Computed properties of VAg2 (Cmcm)

This crystal was derived from VAu2 (Cmcm) by replacing Au by Cu, then replacing Cu by Ag.

We optimised the atoms and lattice with plane-wave PBEsol in our DFT code, keeping the symmetry. We then ran v2-sregTM (VASP) on the result. For comparison we relaxed it with the machine-learned potential MACE-MPA-0 and r2SCAN (our DFT code).

Computing times, on virtual CPUs of a shared AMD EPYC server
Method | k-points | One run
PBEsol (our DFT code) | 10×10×9 | 2 min on 1 CPU
v2-sregTM (VASP) | 10×10×9 | not given
r2SCAN (our DFT code) | 10×10×9 | 2.1 min on 2 CPUs
HSE06 (our DFT code) | 8×8×7 | 60 s on 12 CPUs
MACE-MPA-0 | n/a | under 1 s on 1 CPU
PBEsol+DMFT (w2dynamics) | 8×10×10 | not given
One run is the wall time to compute the 6-atom cell from scratch, at fixed geometry with those k-points, plus any analysis of its bands, orbitals and charges, which differs between methods. DMFT's k-points and times are for primitive cells, which can have fewer atoms, and one run covers its bands and all the iterations of its loop.

v2-sregTM is a simplified and regularised form of Tao and Mo's meta-GGA. The density of states is a broadened average over interpolated bands, and can be 20% or more from the value at the Fermi level itself. Bulk VAg2 was computed with parallel spins. At its relaxed geometry under PBEsol, the lower of two antiparallel starts ends about 60 meV per magnetic atom lower, so the moment, gap and stability given are not the ground state's.

The crystal is orthorhombic (Cmcm). Its primitive cell in extended XYZ format, in Å:
6
Lattice="4.2026 -2.4543 0 4.2026 2.4543 0 0 0 4.5742" pbc="T T T"
V 4.203 -1.734 1.144
V 4.203 1.734 3.431
Ag 5.591 0.811 1.144
Ag 2.814 -0.811 3.431
Ag 5.591 -0.811 3.431
Ag 2.814 0.811 1.144

Property | PBEsol | MACE-MPA-0 | v2-sregTM | r2SCAN
Formation energy (eV/atom) | 0.378 | 0.370 | n/a | n/a
Spin moment per atom (μB) | 0.57 | n/a | 0.60 | 0.87
Volume per atom (Å³) | 15.73 | 16.97 | n/a | n/a
Bulk modulus (GPa) | 130 | 85 | n/a | n/a
Density of states at E_F (states/eV per atom) | 1.00 | n/a | 0.71 | 0.77
Shear modulus (GPa) | 41 | 34 | n/a | n/a

It has no band gap in PBEsol, and the states at the Fermi level are mainly V d. All-electron LDA in the program FLEUR disagrees on the spin moment per atom, giving 0.00 μB. LDA in the program VASP disagrees on the spin moment per atom, giving 0.00 μB. Dynamical mean-field theory (PBEsol+DMFT in w2dynamics; U = 4.9 eV and J = 0.64 eV on V d) describes the paramagnet at 600 K. Such results depend on U and J. The paramagnet is a bad metal, in which d electrons of V scatter too strongly to form quasiparticles, so it has no mass enhancement. It has unscreened d moments of up to 2.7 μB.

At 0 K, PBEsol finds no imaginary vibration at the zone centre. In PBEsol it is unstable against its elements.